Monoclinic Zr7PtSi8 from first principles

This crystal was derived from HfSi (Pnma) by replacing 87.5% of the Hf by Zr in an ordered pattern, then replacing Hf by Pt.

We optimised the atoms and lattice with plane-wave r2SCAN in VASP, keeping the symmetry. For comparison we relaxed it with PBEsol (VASP) and the machine-learned potential PET-OMAD-S.

Computing times, on virtual CPUs of a shared Intel Xeon server
Method | k-points | One run
r2SCAN (VASP) | 5×5×4 | not given
r2SCAN (GPAW) | 5×5×4 | 30 min on 8 CPUs
PBEsol (VASP) | 5×5×4 | not given
TM (VASP) | 5×5×4 | not given
HSE06 (VASP) | 3×3×3 | not given
HSEsol (VASP) | 3×3×3 | not given
PET-OMAD-S | n/a | under 1 s on 1 CPU
One run is the wall time to compute the 16-atom cell from scratch, at fixed geometry with those k-points, plus any analysis of its bands, orbitals and charges, which differs between methods.

A machine-learned potential finds that this structure, once disturbed, distorts and gains at least 5 meV per atom.

The crystal is monoclinic (Cm). Its primitive cell in fractional coordinates:
a, b, c = 6.509, 6.509, 7.059 Å; α, β, γ = 88.37°, 88.37°, 70.41°
Si 0.4465 0.1965 0.0443
Si 0.938 0.688 0.0379
Si 0.5586 0.8088 0.9524
Si 0.0588 0.3086 0.9524
Si 0.4324 0.6965 0.4594
Si 0.9465 0.1824 0.4594
Si 0.5539 0.3039 0.5386
Si 0.0462 0.7962 0.538
Zr 0.177 0.927 0.166
Zr 0.682 0.432 0.175
Zr 0.8247 0.0609 0.8207
Zr 0.3109 0.5747 0.8207
Zr 0.6797 0.9344 0.3186
Zr 0.1844 0.4297 0.3186
Zr 0.8056 0.5556 0.672
Pt 0.3548 0.1048 0.7261

Property | Method and value
Formation energy (eV/atom) | r2SCAN gives −0.820, PBEsol gives −0.864, PET-OMAD-S gives −0.885
Volume per atom (Å³) | r2SCAN gives 17.60, PBEsol gives 17.13, PET-OMAD-S gives 17.00

It has no band gap in r2SCAN.

At 0 K, PET-OMAD-S finds it unstable, with imaginary vibration at the zone centre (down to 73i cm⁻¹).